Tetragonal Ru2NiGa2 from first principles

Ru2NiGa2 was built from Ru2NiAl2 (I4mm; itself made from Ru2Al3 by substitution) by replacing Al by Ga.

The geometry is from r2SCAN (VASP, 500 eV cutoff) under symmetry constraints. Single-point runs followed with RPA@r2SCAN (VASP). Values from PBEsol (VASP) and the machine-learned potential MACE-MPA-0 follow a separate relaxation.

Computing times, on virtual CPUs of a shared Intel Xeon server
Method | k-points | One run
r2SCAN (VASP) | 12×12×12 | 3.9 min on 4 CPUs
PBEsol (VASP) | 12×12×12 | 3 min on 1 CPU
v2-sregTM (VASP) | 12×12×12 | 5.7 min on 2 CPUs
revTPSS (VASP) | 12×12×12 | 6.3 min on 2 CPUs
RPA@r2SCAN (VASP) | n/a | 2 h on 16 CPUs
MACE-MPA-0 | n/a | under 1 s on 1 CPU
One run is the wall time to compute the 5-atom cell from scratch, at fixed geometry with those k-points, plus any analysis of its bands, orbitals and charges, which differs between methods. The RPA's time for a cell covers about twenty starts of its program, on the primitive cell and several k-meshes, which count as one run.

The properties listed below are for a state with no moment on Ni. The RPA's numerical error is about 5 meV per atom in a crystal with a clear gap and 15 in one without, or at times three times that, so it doesn't resolve smaller differences. Its formation energies count from magnetic elements whose own energies can be 0.1 to 0.2 eV per atom off. The density of states is a broadened average over interpolated bands, and can be 20% or more from the value at the Fermi level itself.

Property | r2SCAN | PBEsol | RPA@r2SCAN | MACE-MPA-0
Formation energy (eV/atom) | −0.173 | −0.166 | −0.187 | −0.193
Volume per atom (Å³) | 12.97 | 12.83 | n/a | 13.28
Bulk modulus (GPa) | n/a | n/a | n/a | 194
Density of states at E_F (states/eV per atom) | 1.15 | 1.28 | n/a | n/a

It has no band gap in r2SCAN, and the states at the Fermi level are mainly Ru d and Ni d.

At 0 K, MACE-MPA-0 finds it unstable, with imaginary vibration in a supercell of 80 atoms (down to 60i cm⁻¹).

The crystal is tetragonal (I4mm). Its primitive cell in extended XYZ format, in Å:
5
Lattice="0 2.1024 -2.1024 0 2.1024 2.1024 7.337 0 -2.1024" pbc="T T T"
Ga 7.333 2.102 0
Ga 3.011 2.102 -2.102
Ni 4.327 2.102 0
Ru 5.838 2.102 -2.102
Ru 1.502 2.102 0